Relaxed structures: Rb2CaThSe4

One point defect at a time was put into Rb2CaThSe4: Se vacancy (next to 1 Ca and 2 Th); Th interstitial. The perfect cell has 32 atoms. Its lattice was held, and the atoms relaxed.

A neutral Se vacancy (next to 1 Ca and 2 Th) in Rb2CaThSe4 (P2/m), 32-atom cell, relaxed in r2SCAN:
31
Lattice="-4.9753 0 -7.9418 7.4947 8.7708 0.002 7.4947 -8.7708 0.002" pbc="T T T"
Rb 2.537 -8.756 -7.91
Rb 2.537 -4.401 -7.91
Rb -1.297 2.193 -7.914
Rb 6.262 2.193 -7.937
Se 3.822 -2.206 -5.555
Se 3.817 2.193 -5.559
Se 3.822 6.592 -5.555
Se 7.416 -4.401 -5.548
Se -0.079 0.016 -5.55
Se 7.438 0 -5.547
Se 7.438 4.386 -5.547
Th 5.014 -8.752 -3.955
Th 5.014 -4.404 -3.955
Ca 1.26 -2.192 -3.979
Ca 8.754 -2.193 -3.977
Th 5.012 -0.001 -3.962
Ca 1.266 2.193 -3.973
Ca 8.776 2.193 -3.996
Th 5.012 4.386 -3.962
Se 6.212 -6.578 -2.363
Se 2.584 -4.403 -2.421
Se 6.198 -2.199 -2.382
Se 2.574 -0.005 -2.402
Se 10.079 0.018 -2.419
Se 6.203 2.193 -2.375
Se 2.574 4.391 -2.402
Se 6.198 6.584 -2.382
Rb 3.744 -2.197 -0.004
Rb 11.239 -2.188 -0.002
Rb 7.493 0.003 0.003
Rb 7.493 4.383 0.003

A neutral Se vacancy (next to 1 Ca and 2 Th) in Rb2CaThSe4 (P2/m), 32-atom cell, relaxed in PBEsol:
31
Lattice="-4.9065 0 -7.8388 7.4011 8.6758 -0.0044 7.4011 -8.6758 -0.0044" pbc="T T T"
Rb 2.514 -8.658 -7.807
Rb 2.514 -4.355 -7.807
Rb -1.273 2.169 -7.816
Rb 6.192 2.169 -7.842
Se 7.332 -4.354 -5.491
Se 3.779 -2.18 -5.492
Se -0.069 0.016 -5.486
Se 7.351 -0.003 -5.493
Se 3.77 2.169 -5.503
Se 7.351 4.341 -5.493
Se 3.779 6.518 -5.492
Ca 8.661 2.169 -3.961
Th 4.963 -4.343 -3.904
Ca 1.249 -2.171 -3.931
Ca 8.65 -2.167 -3.936
Th -2.438 0.005 -3.9
Th 4.95 0.005 -3.917
Ca 1.256 2.169 -3.922
Th 4.95 4.333 -3.917
Se 2.554 -4.361 -2.39
Se 6.12 -2.173 -2.358
Se 2.536 -0.006 -2.366
Se 9.955 0.023 -2.394
Se 2.536 4.344 -2.366
Se 6.12 6.511 -2.358
Se 6.131 -6.507 -2.342
Se 6.133 2.169 -2.346
Rb 3.696 -2.171 -0.007
Rb 11.097 -2.166 -0.011
Rb 7.4 0.002 -0.005
Rb 7.4 4.336 -0.005

A neutral Th interstitial in Rb2CaThSe4 (P2/m), 32-atom cell, spin-polarized, relaxed in r2SCAN:
33
Lattice="-4.9753 0 -7.9418 7.4947 8.7708 0.002 7.4947 -8.7708 0.002" pbc="T T T"
Rb 2.387 -4.39 -7.763
Rb -1.226 -2.193 -7.845
Rb 2.387 0.004 -7.763
Rb -1.142 2.169 -7.818
Rb 6.352 2.216 -7.816
Ca 1.233 6.578 -7.023
Se 3.693 6.578 -5.753
Se 7.535 -4.296 -5.575
Se 7.535 -0.089 -5.575
Se 3.835 -6.577 -5.431
Se 3.801 -2.193 -5.408
Se -0.105 -0.071 -5.39
Se 3.835 2.192 -5.431
Se 7.39 4.457 -5.388
Th 5.049 -4.42 -3.877
Th 5.049 0.034 -3.877
Ca 1.259 2.097 -3.92
Ca 8.753 2.288 -3.918
Ca 1.252 -2.193 -3.805
Th 4.9 4.611 -3.836
Th 4.9 8.546 -3.836
Th 8.913 -2.193 -3.681
Se 6.194 -6.599 -2.345
Se 2.657 -4.386 -2.324
Se 2.657 0.001 -2.324
Se 6.194 2.213 -2.345
Se 6.234 -2.193 -2.247
Se 9.918 0.144 -2.203
Se 2.423 4.242 -2.205
Se 6.259 6.578 -1.938
Rb 10.713 -2.193 -0.075
Rb 0.343 0.445 -0.093
Rb 7.838 3.941 -0.091

A neutral Th interstitial in Rb2CaThSe4 (P2/m), 32-atom cell, spin-polarized, relaxed in PBEsol:
33
Lattice="-4.9065 0 -7.8388 7.4011 8.6758 -0.0044 7.4011 -8.6758 -0.0044" pbc="T T T"
Rb 2.375 -4.33 -7.676
Rb -1.247 -2.169 -7.736
Rb 2.375 -0.008 -7.676
Rb -1.114 2.164 -7.725
Rb 6.287 2.174 -7.73
Ca 1.257 6.507 -6.958
Se 3.653 6.507 -5.583
Se 7.456 -4.234 -5.514
Se 7.456 -0.104 -5.514
Se 3.799 -6.502 -5.383
Se 3.742 -2.169 -5.354
Se 3.799 2.164 -5.383
Se -0.103 -0.058 -5.339
Se 7.298 4.395 -5.343
Ca 1.252 2.089 -3.882
Ca 8.653 2.249 -3.887
Th 4.993 -4.347 -3.836
Ca 1.231 -2.169 -3.755
Th 12.267 -0.124 -3.788
Th 4.993 0.009 -3.836
Th 4.866 4.462 -3.784
Th 8.737 -2.169 -3.637
Se 6.135 -6.511 -2.305
Se 2.616 -4.35 -2.295
Se 2.616 0.012 -2.295
Se 6.135 2.173 -2.305
Se 6.135 -2.169 -2.185
Se 9.804 0.124 -2.194
Se 2.403 4.213 -2.189
Se 6.147 6.507 -1.971
Rb 10.586 -2.169 -0.077
Rb 0.335 0.43 -0.091
Rb 7.736 3.908 -0.096
